Relaxed structures: Ti2Co4Al3

In Ti2Co4Al3, every Ti atom was replaced by Ni or Nb. Each began in the structure of Ti2Co4Al3, and the atoms and the lattice relaxed within its symmetry.

Ti2Co4Al3 (P-3m1), spin-polarized, relaxed in LDA (VASP) (doubtful):
{"group": "P-3m1", "cell": {"a": 4.041, "c": 7.619}, "sites": [["Al", "1a", 0, 0, 0], ["Al", "2d", "1/3", "2/3", 0.5773], ["Co", "2c", 0, 0, 0.3294], ["Co", "2d", "1/3", "2/3", 0.8943], ["Ti", "2d", "1/3", "2/3", 0.2123]]}

Ti2Co4Al3 (P-3m1), spin-polarized, relaxed in r2SCAN+rVV10 (our DFT code):
{"group": "P-3m1", "cell": {"a": 4.144, "c": 7.678}, "sites": [["Al", "1a", 0, 0, 0], ["Al", "2d", "1/3", "2/3", 0.5759], ["Co", "2c", 0, 0, 0.3444], ["Co", "2d", "1/3", "2/3", 0.8918], ["Ti", "2d", "1/3", "2/3", 0.2113]]}

Ti2Co4Al3 (P-3m1), spin-polarized, relaxed in HSE06 (our DFT code):
{"group": "P-3m1", "cell": {"a": 4.2, "c": 7.736}, "sites": [["Al", "1a", 0, 0, 0], ["Al", "2d", "1/3", "2/3", 0.5795], ["Co", "2c", 0, 0, 0.3462], ["Co", "2d", "1/3", "2/3", 0.8911], ["Ti", "2d", "1/3", "2/3", 0.2087]]}

Ti2Co4Al3 (P-3m1), spin-polarized, relaxed in HSEsol (our DFT code):
{"group": "P-3m1", "cell": {"a": 4.158, "c": 7.657}, "sites": [["Al", "1a", 0, 0, 0], ["Al", "2d", "1/3", "2/3", 0.5795], ["Co", "2c", 0, 0, 0.3472], ["Co", "2d", "1/3", "2/3", 0.8912], ["Ti", "2d", "1/3", "2/3", 0.2087]]}

Ni2Co4Al3 (P-3m1), spin-polarized, unstable to distortion according to a learned potential, relaxed in PBEsol (our DFT code):
{"group": "P-3m1", "cell": {"a": 4.019, "c": 7.239}, "sites": [["Al", "1a", 0, 0, 0], ["Al", "2d", "1/3", "2/3", 0.58], ["Co", "2c", 0, 0, 0.337], ["Co", "2d", "1/3", "2/3", 0.9021], ["Ni", "2d", "1/3", "2/3", 0.2351]]}

Ni2Co4Al3 (P-3m1), spin-polarized, unstable to distortion according to a learned potential, relaxed in r2SCAN+rVV10 (our DFT code):
{"group": "P-3m1", "cell": {"a": 4.043, "c": 7.293}, "sites": [["Al", "1a", 0, 0, 0], ["Al", "2d", "1/3", "2/3", 0.5747], ["Co", "2c", 0, 0, 0.3388], ["Co", "2d", "1/3", "2/3", 0.8952], ["Ni", "2d", "1/3", "2/3", 0.2269]]}

Ni2Co4Al3 (P-3m1), spin-polarized, unstable to distortion according to a learned potential, relaxed in HSE06 (our DFT code):
{"group": "P-3m1", "cell": {"a": 4.107, "c": 7.397}, "sites": [["Al", "1a", 0, 0, 0], ["Al", "2d", "1/3", "2/3", 0.5719], ["Co", "2c", 0, 0, 0.3435], ["Co", "2d", "1/3", "2/3", 0.8916], ["Ni", "2d", "1/3", "2/3", 0.2151]]}

Ni2Co4Al3 (P-3m1), spin-polarized, unstable to distortion according to a learned potential, relaxed in HSEsol (our DFT code):
{"group": "P-3m1", "cell": {"a": 4.054, "c": 7.294}, "sites": [["Al", "1a", 0, 0, 0], ["Al", "2d", "1/3", "2/3", 0.5746], ["Co", "2c", 0, 0, 0.343], ["Co", "2d", "1/3", "2/3", 0.8931], ["Ni", "2d", "1/3", "2/3", 0.2169]]}

Nb2Co4Al3 (P-3m1), spin-polarized, relaxed in LDA (VASP) (doubtful):
{"group": "P-3m1", "cell": {"a": 4.106, "c": 7.836}, "sites": [["Al", "1a", 0, 0, 0], ["Al", "2d", "1/3", "2/3", 0.578], ["Co", "2c", 0, 0, 0.3454], ["Co", "2d", "1/3", "2/3", 0.9025], ["Nb", "2d", "1/3", "2/3", 0.2171]]}

Nb2Co4Al3 (P-3m1), spin-polarized, relaxed in r2SCAN+rVV10 (our DFT code):
{"group": "P-3m1", "cell": {"a": 4.211, "c": 7.815}, "sites": [["Al", "1a", 0, 0, 0], ["Al", "2d", "1/3", "2/3", 0.5714], ["Co", "2c", 0, 0, 0.3414], ["Co", "2d", "1/3", "2/3", 0.8899], ["Nb", "2d", "1/3", "2/3", 0.214]]}

Nb2Co4Al3 (P-3m1), spin-polarized, relaxed in HSE06 (our DFT code) (doubtful):
{"group": "P-3m1", "cell": {"a": 4.266, "c": 7.831}, "sites": [["Al", "1a", 0, 0, 0], ["Al", "2d", "1/3", "2/3", 0.5757], ["Co", "2c", 0, 0, 0.344], ["Co", "2d", "1/3", "2/3", 0.8897], ["Nb", "2d", "1/3", "2/3", 0.2133]]}

Nb2Co4Al3 (P-3m1), spin-polarized, relaxed in HSEsol (our DFT code) (doubtful):
{"group": "P-3m1", "cell": {"a": 4.226, "c": 7.768}, "sites": [["Al", "1a", 0, 0, 0], ["Al", "2d", "1/3", "2/3", 0.5755], ["Co", "2c", 0, 0, 0.3449], ["Co", "2d", "1/3", "2/3", 0.8898], ["Nb", "2d", "1/3", "2/3", 0.2131]]}

Ni2Co4Al3 (P-3m1), held on the lattice of Ti2Co4Al3, spin-polarized, relaxed in r2SCAN (our DFT code):
{"group": "P-3m1", "cell": {"a": 4.156, "c": 7.692}, "sites": [["Al", "1a", 0, 0, 0], ["Al", "2d", "1/3", "2/3", 0.5773], ["Co", "2c", 0, 0, 0.3426], ["Co", "2d", "1/3", "2/3", 0.8934], ["Ni", "2d", "1/3", "2/3", 0.2195]]}

Ni2Co4Al3 (P-3m1), held on the lattice of Ti2Co4Al3, spin-polarized, relaxed in PBEsol (our DFT code):
{"group": "P-3m1", "cell": {"a": 4.079, "c": 7.694}, "sites": [["Al", "1a", 0, 0, 0], ["Al", "2d", "1/3", "2/3", 0.5853], ["Co", "2c", 0, 0, 0.3399], ["Co", "2d", "1/3", "2/3", 0.904], ["Ni", "2d", "1/3", "2/3", 0.2299]]}

Ni2Co4Al3 (P-3m1), held on the lattice of Ti2Co4Al3, spin-polarized, relaxed in r2SCAN+rVV10 (our DFT code):
{"group": "P-3m1", "cell": {"a": 4.144, "c": 7.678}, "sites": [["Al", "1a", 0, 0, 0], ["Al", "2d", "1/3", "2/3", 0.5772], ["Co", "2c", 0, 0, 0.3421], ["Co", "2d", "1/3", "2/3", 0.8935], ["Ni", "2d", "1/3", "2/3", 0.2197]]}

Ni2Co4Al3 (P-3m1), held on the lattice of Ti2Co4Al3, spin-polarized, relaxed in HSE06 (our DFT code):
{"group": "P-3m1", "cell": {"a": 4.2, "c": 7.737}, "sites": [["Al", "1a", 0, 0, 0], ["Al", "2d", "1/3", "2/3", 0.5778], ["Co", "2c", 0, 0, 0.3342], ["Co", "2d", "1/3", "2/3", 0.8975], ["Ni", "2d", "1/3", "2/3", 0.2388]]}

Ni2Co4Al3 (P-3m1), held on the lattice of Ti2Co4Al3, spin-polarized, relaxed in HSEsol (our DFT code):
{"group": "P-3m1", "cell": {"a": 4.158, "c": 7.657}, "sites": [["Al", "1a", 0, 0, 0], ["Al", "2d", "1/3", "2/3", 0.5735], ["Co", "2c", 0, 0, 0.345], ["Co", "2d", "1/3", "2/3", 0.8911], ["Ni", "2d", "1/3", "2/3", 0.21]]}
